Relaxed structures: Fe3Ge

In Fe3Ge, every Fe atom was replaced by Li, Cr or Ru. Each began in the structure of Fe3Ge, and the atoms and the lattice relaxed within its symmetry.

Fe3Ge (Fm-3m), spin-polarized, relaxed in WC (GPAW):
{"group": "Fm-3m", "cell": {"a": 5.662}, "sites": [["Fe", "4a", 0, 0, 0], ["Fe", "8c", 0.25, 0.25, 0.25], ["Ge", "4b", 0, 0, 0.5]]}

Fe3Ge (Fm-3m), spin-polarized, relaxed in SCAN+rVV10 (VASP) (doubtful):
{"group": "Fm-3m", "cell": {"a": 5.703}, "sites": [["Fe", "4a", 0, 0, 0], ["Fe", "8c", 0.25, 0.25, 0.25], ["Ge", "4b", 0, 0, 0.5]]}

Li3Ge (Fm-3m), relaxed in WC (GPAW):
{"group": "Fm-3m", "cell": {"a": 6.222}, "sites": [["Ge", "4b", 0, 0, 0.5], ["Li", "4a", 0, 0, 0], ["Li", "8c", 0.25, 0.25, 0.25]]}

Li3Ge (Fm-3m), relaxed in SCAN+rVV10 (VASP):
{"group": "Fm-3m", "cell": {"a": 6.166}, "sites": [["Ge", "4b", 0, 0, 0.5], ["Li", "4a", 0, 0, 0], ["Li", "8c", 0.25, 0.25, 0.25]]}

Cr3Ge (Fm-3m), spin-polarized, relaxed in WC (GPAW) (doubtful):
{"group": "Fm-3m", "cell": {"a": 5.78}, "sites": [["Cr", "4a", 0, 0, 0], ["Cr", "8c", 0.25, 0.25, 0.25], ["Ge", "4b", 0, 0, 0.5]]}

Ru3Ge (Fm-3m), spin-polarized, unstable to distortion according to a learned potential, relaxed in WC (GPAW):
{"group": "Fm-3m", "cell": {"a": 6.041}, "sites": [["Ge", "4b", 0, 0, 0.5], ["Ru", "4a", 0, 0, 0], ["Ru", "8c", 0.25, 0.25, 0.25]]}

Ru3Ge (Fm-3m), spin-polarized, unstable to distortion according to a learned potential, relaxed in SCAN+rVV10 (VASP) (doubtful):
{"group": "Fm-3m", "cell": {"a": 6.047}, "sites": [["Ge", "4b", 0, 0, 0.5], ["Ru", "4a", 0, 0, 0], ["Ru", "8c", 0.25, 0.25, 0.25]]}

Ru3Ge (Fm-3m), held on the lattice of Fe3Ge, spin-polarized, relaxed in PBEsol (VASP):
{"group": "Fm-3m", "cell": {"a": 5.634}, "sites": [["Ge", "4b", 0, 0, 0.5], ["Ru", "4a", 0, 0, 0], ["Ru", "8c", 0.25, 0.25, 0.25]]}

Ru3Ge (Fm-3m), held on the lattice of Fe3Ge, spin-polarized, relaxed in WC (GPAW):
{"group": "Fm-3m", "cell": {"a": 5.662}, "sites": [["Ge", "4b", 0, 0, 0.5], ["Ru", "4a", 0, 0, 0], ["Ru", "8c", 0.25, 0.25, 0.25]]}

Ru3Ge (Fm-3m), held on the lattice of Fe3Ge, spin-polarized, relaxed in SCAN+rVV10 (VASP) (doubtful):
{"group": "Fm-3m", "cell": {"a": 5.703}, "sites": [["Ge", "4b", 0, 0, 0.5], ["Ru", "4a", 0, 0, 0], ["Ru", "8c", 0.25, 0.25, 0.25]]}

Ru3Ge (Fm-3m), held on the lattice of Fe3Ge, spin-polarized, relaxed in r2SCAN (VASP) (doubtful):
{"group": "Fm-3m", "cell": {"a": 5.751}, "sites": [["Ge", "4b", 0, 0, 0.5], ["Ru", "4a", 0, 0, 0], ["Ru", "8c", 0.25, 0.25, 0.25]]}
